Relaxed structures: CdS

One point defect at a time was put into CdS: S vacancy; S interstitial; Cd interstitial. The perfect cell has 32 atoms. Its lattice was held, and the atoms relaxed.

A neutral S vacancy in CdS (Fm-3m), 32-atom cell, relaxed in r2SCAN (VASP):
{"group": "Im-3m", "cell": {"a": 10.919}, "sites": [["Cd", "8c", 0.25, 0.25, 0.25], ["Cd", "12d", 0, 0.25, 0.5], ["Cd", "12e", 0, 0, 0.2575], ["S", "6b", 0, 0, 0.5], ["S", "24h", 0, 0.2461, 0.2461]]}

A neutral S interstitial in CdS (Fm-3m), 32-atom cell, relaxed in r2SCAN (VASP):
{"group": "R-3m", "cell": {"a": 15.442, "c": 9.456}, "sites": [["Cd", "3b", 0, 0, 0.5], ["Cd", "9d", 0, 0.5, 0.5], ["Cd", "18g", 0, 0.2494, 0.5], ["Cd", "18h", 0.0911, 0.1822, 0.1732], ["S", "6c", 0, 0, 0.1053], ["S", "9e", 0, 0.5, 0], ["S", "18f", 0, 0.249, 0], ["S", "18h", 0.0869, 0.1737, 0.6567]]}

A neutral S interstitial in CdS (Fm-3m), 32-atom cell, relaxed in PBEsol (VASP):
{"group": "R-3m", "cell": {"a": 15.289, "c": 9.362}, "sites": [["Cd", "3b", 0, 0, 0.5], ["Cd", "9d", 0, 0.5, 0.5], ["Cd", "18g", 0, 0.2492, 0.5], ["Cd", "18h", 0.0913, 0.1826, 0.1724], ["S", "6c", 0, 0, 0.1067], ["S", "9e", 0, 0.5, 0], ["S", "18f", 0, 0.2494, 0], ["S", "18h", 0.0866, 0.1732, 0.6575]]}

A neutral Cd interstitial in CdS (Fm-3m), 32-atom cell, relaxed in r2SCAN (VASP):
{"group": "I-43m", "cell": {"a": 10.919}, "sites": [["Cd", "2a", 0, 0, 0], ["Cd", "8c", 0.1503, 0.1503, 0.1503], ["Cd", "24g", 0.121, 0.121, 0.6257], ["S", "8c", 0.1324, 0.1324, 0.8676], ["S", "24g", 0.1183, 0.3743, 0.6257]]}

A neutral Cd interstitial in CdS (Fm-3m), 32-atom cell, relaxed in PBEsol (VASP):
{"group": "I-43m", "cell": {"a": 10.811}, "sites": [["Cd", "2a", 0, 0, 0], ["Cd", "8c", 0.1501, 0.1501, 0.1501], ["Cd", "24g", 0.121, 0.121, 0.6258], ["S", "8c", 0.133, 0.133, 0.867], ["S", "24g", 0.1179, 0.3743, 0.6257]]}
